Relaxed structures: LiNbO3

One point defect at a time was put into LiNbO3: Nb vacancy; H interstitial. The perfect cell has 40 atoms. Its lattice was held, and the atoms relaxed.

A neutral H interstitial in LiNbO3 (R-3), 40-atom cell, spin-polarized, relaxed in PBEsol (Quantum ESPRESSO):
41
Lattice="4.7162 0 -5.9934 4.7162 5.1904 2.9967 4.7162 -5.1904 2.9967" pbc="T T T"
O 6.053 -0.688 -4.399
Nb 7.413 -0.057 -2.977
Li 4.401 0.018 -2.933
O 5.993 1.541 -2.857
O 8.218 -1.737 -2.756
O 8.23 3.479 -2.76
O 5.991 -0.934 -1.674
O 8.23 -4.183 -1.579
O 8.201 0.997 -1.61
Li 9.783 -2.657 -1.485
Nb 6.79 -2.628 -1.45
Nb 6.801 2.569 -1.519
O 10.775 -0.777 -1.407
Li 9.806 2.586 -1.438
O 3.48 0.837 -1.243
O 3.45 -1.665 -0.091
O 8.179 -1.937 -0.043
Li 9.131 -0.06 0.008
Nb 2.133 -0.023 -0.011
Li 5.112 -0.016 -0.016
Nb 12.152 0.012 0.037
O 8.234 3.242 -0.042
O 6.014 -3.378 0.076
O 10.737 1.538 0.142
O 6.025 1.903 0.075
O 10.738 -0.912 1.307
Li 4.394 -2.599 1.495
Nb 7.359 -2.588 1.538
O 3.575 0.655 1.494
Nb 7.415 2.542 1.475
Li 4.408 2.914 1.493
O 5.965 -1.062 1.556
O 8.194 0.854 1.713
O 5.994 4.126 1.662
H 5.059 1.195 2.295
O 6.022 -3.507 2.846
O 5.86 1.569 2.759
O 8.399 -1.592 2.87
Nb 6.935 -0.238 3.027
Li 9.88 -0.026 2.958
O 8.205 0.688 4.46
